Relaxed structures: KAuCl2

Films of KAuCl2 with (11-20) faces were cut to different thicknesses. Each has the bulk's composition, and bare surfaces. Indices refer to the conventional cell of the ordered crystal (P63/mmc). The in-plane lattice was held at the bulk's, and all atoms relaxed.

KAuCl2 (P63/mmc), relaxed in r2SCAN (VASP):
{"group": "P6_3/mmc", "cell": {"a": 4.869, "c": 14.626}, "sites": [["Au", "2c", "1/3", "2/3", 0.25], ["Cl", "4f", "1/3", "2/3", 0.0948], ["K", "2a", 0, 0, 0]]}

KAuCl2 (P63/mmc), relaxed in PBEsol (Quantum ESPRESSO):
{"group": "P6_3/mmc", "cell": {"a": 4.946, "c": 14.146}, "sites": [["Au", "2c", "1/3", "2/3", 0.25], ["Cl", "4f", "1/3", "2/3", 0.0905], ["K", "2a", 0, 0, 0]]}

The (11-20) surface of KAuCl2 (P63/mmc), 5.0 Å film, relaxed in r2SCAN (VASP):
16
Lattice="14.6354 0 0 0 8.427 0 0 0 15.481" pbc="T T F"
Cl 8.707 1.54 6.367
Cl 13.246 1.54 6.367
Au 10.977 1.566 6.417
Cl 1.39 6.887 6.367
Au 3.659 6.861 6.417
Cl 5.928 6.887 6.367
K 0 4.213 6.856
K 7.318 4.213 6.856
K 0 0 8.625
K 7.318 0 8.625
Au 3.659 2.648 9.064
Cl 1.39 2.673 9.114
Cl 5.928 2.673 9.114
Cl 8.707 5.754 9.114
Au 10.977 5.779 9.064
Cl 13.246 5.754 9.114

The (11-20) surface of KAuCl2 (P63/mmc), 5.0 Å film, relaxed in PBEsol (Quantum ESPRESSO):
16
Lattice="14.1412 0 0 0 8.5682 0 0 0 15.481" pbc="T T F"
Cl 8.349 1.839 6.125
Cl 12.863 1.839 6.125
Cl 1.279 6.729 6.125
Cl 5.792 6.729 6.125
Au 10.606 1.855 6.18
Au 3.535 6.713 6.18
K 0 4.284 7.321
K 7.071 4.284 7.321
K 0 0 8.16
K 7.071 0 8.16
Au 3.535 2.429 9.301
Au 10.606 6.139 9.301
Cl 1.279 2.445 9.357
Cl 5.792 2.445 9.357
Cl 8.349 6.123 9.357
Cl 12.863 6.123 9.357

The (11-20) surface of KAuCl2 (P63/mmc), 7.4 Å film, relaxed in r2SCAN (VASP):
24
Lattice="14.6354 0 0 0 8.427 0 0 0 17.9621" pbc="T T F"
Cl 8.707 1.507 6.601
Cl 13.247 1.507 6.601
K 0 4.213 6.588
K 7.318 4.213 6.588
Cl 1.389 6.92 6.601
Cl 5.929 6.92 6.601
Au 10.977 1.551 6.659
Au 3.659 6.876 6.659
K 0 0 8.981
K 7.318 0 8.981
Cl 1.391 2.848 8.981
Cl 5.926 2.848 8.981
Au 3.659 2.877 8.981
Au 10.977 5.55 8.981
Cl 8.709 5.579 8.981
Cl 13.244 5.579 8.981
Au 10.977 1.551 11.303
Au 3.659 6.876 11.303
Cl 8.707 1.507 11.362
Cl 13.247 1.507 11.362
K 0 4.213 11.374
K 7.318 4.213 11.374
Cl 1.389 6.92 11.362
Cl 5.929 6.92 11.362

The (11-20) surface of KAuCl2 (P63/mmc), 7.4 Å film, relaxed in PBEsol (Quantum ESPRESSO):
24
Lattice="14.1412 0 0 0 8.5682 0 0 0 17.9621" pbc="T T F"
Cl 8.349 1.552 6.545
Cl 12.863 1.552 6.545
Cl 1.278 7.017 6.545
Cl 5.792 7.017 6.545
Au 10.606 1.597 6.584
K 0 4.284 6.605
K 7.071 4.284 6.605
Au 3.535 6.972 6.584
K 0 0 8.981
K 7.071 0 8.981
Cl 1.284 2.86 8.981
Au 3.535 2.888 8.981
Cl 5.787 2.86 8.981
Cl 8.354 5.709 8.981
Au 10.606 5.68 8.981
Cl 12.857 5.709 8.981
Cl 8.349 1.552 11.417
Au 10.606 1.597 11.378
Cl 12.863 1.552 11.417
K 0 4.284 11.357
K 7.071 4.284 11.357
Cl 1.278 7.017 11.417
Au 3.535 6.972 11.378
Cl 5.792 7.017 11.417

The (11-20) surface of KAuCl2 (P63/mmc), 9.9 Å film, relaxed in r2SCAN (VASP):
32
Lattice="14.6354 0 0 0 8.427 0 0 0 20.4431" pbc="T T F"
Cl 8.707 1.525 6.507
Cl 13.247 1.525 6.507
Cl 1.389 6.902 6.507
Cl 5.929 6.902 6.507
Au 10.977 1.563 6.571
Au 3.659 6.864 6.571
K 0 4.213 6.773
K 7.318 4.213 6.773
K 0 0 8.828
K 7.318 0 8.828
Cl 1.389 2.816 9.151
Au 3.659 2.827 9.162
Cl 5.929 2.816 9.151
Cl 8.707 5.611 9.151
Au 10.977 5.6 9.162
Cl 13.247 5.611 9.151
Cl 8.707 1.398 11.292
Au 10.977 1.386 11.281
Cl 13.247 1.398 11.292
Cl 1.389 7.029 11.292
Au 3.659 7.041 11.281
Cl 5.929 7.029 11.292
K 0 4.213 11.615
K 7.318 4.213 11.615
K 0 0 13.67
K 7.318 0 13.67
Cl 1.389 2.689 13.936
Au 3.659 2.65 13.872
Cl 5.929 2.689 13.936
Cl 8.707 5.738 13.936
Cl 13.247 5.738 13.936
Au 10.977 5.777 13.872

The (11-20) surface of KAuCl2 (P63/mmc), 9.9 Å film, relaxed in PBEsol (Quantum ESPRESSO):
32
Lattice="14.1412 0 0 0 8.5682 0 0 0 20.4431" pbc="T T F"
Cl 8.349 1.583 6.413
Cl 12.863 1.583 6.413
Cl 1.279 6.985 6.413
Cl 5.792 6.985 6.413
Au 10.606 1.623 6.462
Au 3.535 6.945 6.462
K 0 4.284 6.8
K 7.071 4.284 6.8
K 0 0 8.759
K 7.071 0 8.759
Cl 1.281 2.842 9.169
Cl 5.79 2.842 9.169
Au 3.535 2.854 9.161
Cl 8.352 5.726 9.169
Au 10.606 5.714 9.161
Cl 12.86 5.726 9.169
Cl 8.352 1.442 11.274
Au 10.606 1.43 11.282
Cl 12.86 1.442 11.274
Cl 1.281 7.126 11.274
Au 3.535 7.138 11.282
Cl 5.79 7.126 11.274
K 0 4.284 11.685
K 7.071 4.284 11.685
K 0 0 13.644
K 7.071 0 13.644
Cl 1.279 2.701 14.031
Au 3.535 2.661 13.981
Cl 5.792 2.701 14.031
Cl 8.349 5.867 14.031
Au 10.606 5.907 13.981
Cl 12.863 5.867 14.031

The (11-20) surface of KAuCl2 (P63/mmc), 12.4 Å film, relaxed in r2SCAN (VASP):
40
Lattice="14.6354 0 0 0 8.427 0 0 0 22.9241" pbc="T T F"
Cl 8.707 1.509 6.615
Cl 13.246 1.509 6.615
Cl 1.389 6.918 6.615
Cl 5.929 6.918 6.615
Au 10.977 1.55 6.669
K 0 4.213 6.665
K 7.318 4.213 6.665
Au 3.659 6.877 6.669
K 0 0 8.972
K 7.318 0 8.972
Cl 1.39 2.821 9.041
Cl 5.928 2.821 9.041
Cl 8.708 5.606 9.041
Cl 13.246 5.606 9.041
Au 3.659 2.835 9.055
Au 10.977 5.592 9.055
Cl 8.703 1.386 11.462
Au 10.977 1.393 11.462
Cl 13.25 1.386 11.462
K 0 4.213 11.462
K 7.318 4.213 11.462
Cl 1.385 7.041 11.462
Au 3.659 7.034 11.462
Cl 5.932 7.041 11.462
Cl 1.39 2.821 13.883
Au 3.659 2.835 13.869
Cl 5.928 2.821 13.883
Cl 8.708 5.606 13.883
Au 10.977 5.592 13.869
Cl 13.246 5.606 13.883
K 0 0 13.952
K 7.318 0 13.952
Cl 8.707 1.509 16.31
Au 10.977 1.55 16.255
Cl 13.246 1.509 16.31
K 0 4.213 16.259
K 7.318 4.213 16.259
Cl 1.389 6.918 16.31
Au 3.659 6.877 16.255
Cl 5.929 6.918 16.31

The (11-20) surface of KAuCl2 (P63/mmc), 12.4 Å film, relaxed in PBEsol (Quantum ESPRESSO):
40
Lattice="14.1412 0 0 0 8.5682 0 0 0 22.9241" pbc="T T F"
Cl 8.349 1.557 6.499
Au 10.606 1.6 6.538
Cl 12.862 1.557 6.499
Cl 1.279 7.011 6.499
Au 3.535 6.969 6.538
Cl 5.792 7.011 6.499
K 0 4.284 6.658
K 7.071 4.284 6.658
K 0 0 8.903
K 7.071 0 8.903
Cl 1.282 2.846 9.024
Cl 5.789 2.846 9.024
Au 3.535 2.859 9.027
Cl 8.353 5.722 9.024
Au 10.606 5.709 9.027
Cl 12.859 5.722 9.024
Cl 8.348 1.402 11.462
Au 10.606 1.408 11.462
Cl 12.864 1.402 11.462
K 0 4.284 11.462
K 7.071 4.284 11.462
Cl 1.277 7.166 11.462
Au 3.535 7.16 11.462
Cl 5.794 7.166 11.462
Cl 1.282 2.846 13.9
Cl 5.789 2.846 13.9
Au 3.535 2.859 13.897
Cl 8.353 5.722 13.9
Au 10.606 5.709 13.897
Cl 12.859 5.722 13.9
K 0 0 14.021
K 7.071 0 14.021
K 0 4.284 16.266
K 7.071 4.284 16.266
Cl 8.349 1.557 16.425
Au 10.606 1.6 16.386
Cl 12.862 1.557 16.425
Cl 1.279 7.011 16.425
Au 3.535 6.969 16.386
Cl 5.792 7.011 16.425
